Cs2Ag2Si3C (Pmm2)

Cs2Ag2Si3C was built from CsAgC2 (P42/mmc) by replacing 75% of the C by Si in an ordered pattern.

How was it computed?
The geometry is from r2SCAN (our DFT code, 500 eV cutoff) under symmetry constraints. Single-point runs followed with the hybrid HSE06 (our DFT code).

Computing times, on virtual CPUs of a shared AMD EPYC server
Method | k-points | One run
r2SCAN (our DFT code) | 5×5×3 | 93 s on 1 CPU
r2SCAN+D3(BJ) (our DFT code) | 5×5×3 | 65 s on 1 CPU
HSE06 (our DFT code) | 3×3×2 | 76 s on 1 CPU
One run is the wall time to compute the 8-atom cell from scratch, at fixed geometry with those k-points, plus any analysis of its bands, orbitals and charges, which differs between methods.

The cell's proportions changed by 28% as it relaxed. A machine-learned potential finds that this structure, once disturbed, distorts and gains at least 55 meV per atom. The formation energy's elemental references include diamond-cubic C.

Where are the atoms?
data_Cs2Ag2Si3C
_symmetry_space_group_name_H-M 'Pmm2'
_symmetry_Int_Tables_number 25
_cell_length_a 6.724
_cell_length_b 8.802
_cell_length_c 6.03
_cell_angle_alpha 90
_cell_angle_beta 90
_cell_angle_gamma 90
loop_
_atom_site_label
_atom_site_fract_x
_atom_site_fract_y
_atom_site_fract_z
Si1 0.153 0.5 0.553
Si2 0.5 0 0.7818
C1 0.5 0 0.0573
Ag1 0.5 0 0.3933
Ag2 0.5 0.5 0.5549
Cs1 0 0.2283 0.0533

What is known of its stability?
At 0 K, r2SCAN finds it unstable, with imaginary vibration at the zone centre (down to 30i cm⁻¹). In r2SCAN it is unstable against its elements.

What does the calculation predict?
Property | r2SCAN | HSE06
Band gap (eV) | 1.13 | 1.58
Formation energy (eV/atom) | 0.589 | n/a
Volume per atom (Å³) | 44.62 | n/a
Harmonic-mean electron mass (m_e) | 0.470 | n/a

In r2SCAN the gap is nearly direct; the valence edge is mainly C p and Si p; the conduction edge is mainly Si p. Local-orbital PBEsol+D3(BJ) in the program SIESTA has no result, as it relaxes the crystal to another structure. The machine-learned potential MACE-MPA-0 has no result, as it relaxes the crystal to another structure.